Relaxed structures: La3Pd2Au3

Films of La3Pd2Au3 were cut with (010) or (110) faces. Each has the bulk's composition, and bare surfaces. Indices refer to the conventional cell of the ordered crystal (Cmcm). The in-plane lattice was held at the bulk's, and all atoms relaxed.

La3Pd2Au3 (Cmcm), relaxed in PBEsol:
{"group": "Cmcm", "cell": {"a": 4.147, "b": 10.467, "c": 17.017}, "sites": [["Au", "4c", 0, 0.1162, 0.25], ["Au", "8f", 0, 0.1349, 0.5294], ["La", "4c", 0, 0.1638, 0.75], ["La", "8f", 0, 0.4308, 0.6017], ["Pd", "8f", 0, 0.2783, 0.1214]]}

The (010) surface of La3Pd2Au3 (Cmcm), 10.5 Å film, relaxed in r2SCAN:
32
Lattice="17.1141 0 0 0 4.2145 0 0 0 22.0163" pbc="T T F"
Au 9.186 0 6.795
Au 16.485 0 6.795
La 1.601 2.107 6.767
La 6.956 2.107 6.767
Au 4.279 0 7.023
La 12.836 0 7.115
Pd 10.726 2.107 7.644
Pd 14.946 2.107 7.644
Pd 2.082 0 8.733
Pd 6.475 0 8.733
La 4.279 2.107 9.466
Au 12.836 2.107 9.506
La 10.176 0 9.862
La 15.495 0 9.862
Au 0.798 2.107 9.877
Au 7.759 2.107 9.877
Au 9.355 2.107 12.139
Au 16.316 2.107 12.139
La 1.619 0 12.154
La 6.938 0 12.154
Au 4.279 2.107 12.51
La 12.836 2.107 12.551
Pd 10.639 0 13.283
Pd 15.032 0 13.283
Pd 2.168 2.107 14.372
Pd 6.389 2.107 14.372
La 4.279 0 14.902
Au 12.836 0 14.993
Au 0.629 0 15.221
Au 7.928 0 15.221
La 10.158 2.107 15.25
La 15.513 2.107 15.25

The (010) surface of La3Pd2Au3 (Cmcm), 10.5 Å film, relaxed in PBEsol:
32
Lattice="17.0165 0 0 0 4.1468 0 0 0 22.0163" pbc="T T F"
La 1.618 2.073 6.693
La 6.89 2.073 6.693
Au 4.254 0 6.922
Au 9.001 0 7.39
La 12.762 0 7.392
Au 16.524 0 7.39
Pd 10.667 2.073 7.933
Pd 14.858 2.073 7.933
Pd 2.076 0 8.677
Pd 6.432 0 8.677
La 4.254 2.073 9.274
Au 0.515 2.073 9.667
Au 7.993 2.073 9.667
Au 12.762 2.073 9.748
La 10.28 0 10.264
La 15.245 0 10.264
La 1.772 0 11.752
La 6.737 0 11.752
Au 4.254 2.073 12.268
Au 9.023 2.073 12.349
Au 16.502 2.073 12.349
La 12.762 2.073 12.742
Pd 10.584 0 13.339
Pd 14.941 0 13.339
Pd 2.159 2.073 14.083
Pd 6.349 2.073 14.083
Au 0.493 0 14.626
La 4.254 0 14.624
Au 8.016 0 14.626
Au 12.762 0 15.094
La 10.126 2.073 15.324
La 15.399 2.073 15.324

The (110) surface of La3Pd2Au3 (Cmcm), 7.7 Å film, relaxed in r2SCAN:
32
Lattice="17.1141 0 0 0 5.7423 0 0 0 20.1772" pbc="T T F"
La 1.404 0.482 6.834
La 7.153 0.482 6.834
Pd 10.107 2.056 7.149
Pd 15.565 2.056 7.149
Au 0.967 3.347 7.447
Au 7.59 3.347 7.447
Au 12.836 2.405 7.757
La 4.279 3.143 7.762
Au 9.674 5.086 8.116
Au 15.997 5.086 8.116
La 12.836 5.29 8.527
Au 4.279 0.211 8.588
Pd 2.091 1.725 9.45
Pd 6.466 1.725 9.45
La 10.006 2.12 9.74
La 15.665 2.12 9.74
La 1.449 4.689 10.438
La 7.108 4.689 10.438
Pd 10.648 5.084 10.727
Pd 15.023 5.084 10.727
Au 12.836 0.856 11.589
La 4.279 1.519 11.65
Au 1.117 1.723 12.061
Au 7.44 1.723 12.061
La 12.836 3.667 12.416
Au 4.279 4.405 12.421
Au 9.524 3.462 12.731
Au 16.147 3.462 12.731
Pd 1.55 4.753 13.028
Pd 7.008 4.753 13.028
La 9.961 0.585 13.343
La 15.71 0.585 13.343

The (110) surface of La3Pd2Au3 (Cmcm), 7.7 Å film, relaxed in PBEsol:
32
Lattice="17.0165 0 0 0 5.6294 0 0 0 20.1772" pbc="T T F"
La 1.365 0.499 6.882
La 7.143 0.499 6.882
Pd 10.053 2.106 7.188
Pd 15.471 2.106 7.188
Au 0.965 3.308 7.486
Au 7.543 3.308 7.486
Au 12.762 2.283 7.765
La 4.254 3.089 7.812
Au 9.663 4.981 8.082
Au 15.861 4.981 8.082
La 12.762 5.109 8.525
Au 4.254 0.206 8.695
Pd 2.071 1.714 9.468
Pd 6.437 1.714 9.468
La 9.939 2.057 9.76
La 15.585 2.057 9.76
La 1.431 4.618 10.417
La 7.077 4.618 10.417
Pd 10.579 4.961 10.709
Pd 14.946 4.961 10.709
Au 12.762 0.84 11.482
La 4.254 1.567 11.652
Au 1.155 1.694 12.095
Au 7.353 1.694 12.095
La 12.762 3.586 12.366
Au 4.254 4.393 12.413
Au 9.474 3.367 12.692
Au 16.051 3.367 12.692
Pd 1.545 4.569 12.989
Pd 6.963 4.569 12.989
La 9.873 0.547 13.295
La 15.651 0.547 13.295
